Monoclinic Fe3Ni3Au2 from first principles

Fe3Ni3Au2 was built from Fe3Ni5 (P2/m; itself made from Ni by substitution) by replacing 40% of the Ni by Au in an ordered pattern.

How was it computed?
VASP relaxed the cell in LDA, with PBE PAW potentials (Fe, Ni, Au), a 450 eV cutoff, Gaussian smearing of 0.1 eV. A copy was also relaxed with the machine-learned potential PET-OMat-S.

Computing times, on virtual CPUs of a shared server
Method | k-points | One run
LDA (VASP) | 9×16×5 | 2.6 min on 12 CPUs
PET-OMat-S | n/a | under 1 s on 1 CPU
One run is the wall time to compute the 8-atom cell from scratch, at fixed geometry with those k-points, plus any analysis of its bands, orbitals and charges, which differs between methods.

Bulk Fe3Ni3Au2 was computed with parallel spins. At its relaxed geometry under LDA, one antiparallel start ends about 80 meV per magnetic atom higher, and no other order was tried.

Where are the atoms?
The crystal is monoclinic (P2/m). Its primitive cell in JSON:
{"lattice_angstrom": [[4.3872, 0.0, -0.123], [0.0, 2.6822, 0.0], [-1.6942, 0.0, 8.3126]], "species": ["Fe", "Fe", "Fe", "Ni", "Ni", "Ni", "Au", "Au"], "fractional": [[0.0, 0.0, 0.5], [0.7525, 0.5, 0.2519], [0.2475, 0.5, 0.7481], [0.2484, 0.0, 0.2505], [0.5, 0.0, 0.0], [0.7516, 0.0, 0.7495], [0.0, 0.5, 0.0], [0.5, 0.5, 0.5]]}

What does the calculation predict?
Property | LDA | PET-OMat-S
Formation energy (eV/atom) | 0.164 | 0.116
Spin moment per atom (μB) | 1.18 | n/a
Volume per atom (Å³) | 12.16 | 13.11
Bulk modulus (GPa) | n/a | 161

It has no band gap in LDA, and the states at the Fermi level are mainly Fe d and Ni d. The force field EAM has no result, as it relaxes the crystal to another structure.

What is known of its stability?
At 0 K, PET-OMat-S finds no imaginary vibration in a supercell of 64 atoms. In LDA it is unstable against its elements.